Relaxed structures: Mg4ZrTiO8

In Mg4ZrTiO8, every Zr atom was replaced by Sn or Hf. Each began in the structure of Mg4ZrTiO8, and the atoms and the lattice relaxed within its symmetry.

Mg4TiSnO8 (P-1), relaxed in PBEsol (VASP):
{"group": "P-1", "cell": {"a": 5.719, "b": 6.009, "c": 6.009, "alpha": 65.13, "beta": 65.82, "gamma": 83.95}, "sites": [["Mg", "2i", 0.2848, 0.5626, 0.915], ["Mg", "2i", 0.2891, 0.0556, 0.4161], ["O", "2i", 0.0996, 0.3664, 0.8377], ["O", "2i", 0.1007, 0.8868, 0.3153], ["O", "2i", 0.3205, 0.9281, 0.7652], ["O", "2i", 0.3272, 0.4189, 0.2577], ["Sn", "1g", 0, 0.5, 0.5], ["Ti", "1a", 0, 0, 0]]}

Mg4HfTiO8 (P-1), relaxed in PBEsol (VASP):
{"group": "P-1", "cell": {"a": 5.719, "b": 5.979, "c": 5.985, "alpha": 64.93, "beta": 84.55, "gamma": 66.77}, "sites": [["Hf", "1g", 0, 0.5, 0.5], ["Mg", "2i", 0.2866, 0.9175, 0.5631], ["Mg", "2i", 0.2923, 0.4132, 0.0579], ["O", "2i", 0.0976, 0.8369, 0.369], ["O", "2i", 0.1014, 0.3176, 0.884], ["O", "2i", 0.3189, 0.7666, 0.9318], ["O", "2i", 0.3318, 0.2607, 0.4205], ["Ti", "1a", 0, 0, 0]]}
